Trigonal CdZn6Te7 from first principles

CdZn6Te7 was modelled from CdZn6O7 (R3m; itself made from ZnO by substitution) by replacing O by Te.

Structure relaxed by r2SCAN in a DFT program. Also run on that structure: the hybrid HSE06.

Computing times, on virtual CPUs of a shared AMD EPYC server
Method | k-points | One run
r2SCAN | 6×6×6 | 3.1 min on 4 CPUs
r2SCAN+D4 | 6×6×6 | 67 s on 2 CPUs
HSE06 | 3×3×3 | 48 s on 4 CPUs
DD-r2SCANH | 3×3×3 | 72 s on 4 CPUs
One run is the wall time to compute the 14-atom cell from scratch, at fixed geometry with those k-points, plus any analysis of its bands, orbitals and charges, which differs between methods. One run of DD-r2SCANH leaves out the run for its permittivity.

Spin-orbit coupling is left out of the properties listed below, though the crystal holds Te. For the thermal conductivity, force constants were fitted to randomly displaced supercells, with k-meshes of their own, for the phonons' Boltzmann equation with three-phonon, four-phonon and isotope scattering. The crystal is perfect, ordered and at its 0 K volume, and conduction and scattering by electrons are left out. With r2SCAN or PBEsol, half of about 90 measured crystals came within a fifth and nine in ten within a factor of 2, not counting the softest and most anharmonic, for which no value is given. Where no program gave Born charges under r2SCAN, PBEsol's were used, which in eleven tests changed a value by up to 4%. A random alloy can conduct several times less than an ordered one, and tens of times less if its masses differ widely. A learned potential lacks long-range dipole forces, and is typically 10 to 25% from DFT.

The crystal is trigonal, R3m (No. 160, hexagonal axes), with a = 4.363 Å, c = 75.100 Å. Its sites are Te 3a (0, 0, 0.6760), 3a (0, 0, 0.3957), 3a (0, 0, 0.1089), 3a (0, 0, 0.8224), 3a (0, 0, 0.5358), 3a (0, 0, 0.2492), 3a (0, 0, 0.9626); Zn 3a (0, 0, 0.9978), 3a (0, 0, 0.4309), 3a (0, 0, 0.1442), 3a (0, 0, 0.8576), 3a (0, 0, 0.5710), 3a (0, 0, 0.2844); Cd 3a (0, 0, 0.7135).

Band gap (eV): r2SCAN gives 1.46, HSE06 gives 1.93
Formation energy (eV/atom): r2SCAN gives −0.554
Volume per atom (Å³): r2SCAN gives 29.48
Mean lattice thermal conductivity at 300 K (W/(m K)): r2SCAN gives 7.6

In r2SCAN the gap is direct; the valence edge is mainly Te p; the conduction edge is mainly Zn s and Te s. PBEsol in a DFT program disagrees on the formation energy, giving −0.388 eV/atom.

At 0 K, r2SCAN finds no imaginary vibration at the zone centre, though PBEsol in a DFT program finds a vibration that is very soft or unstable.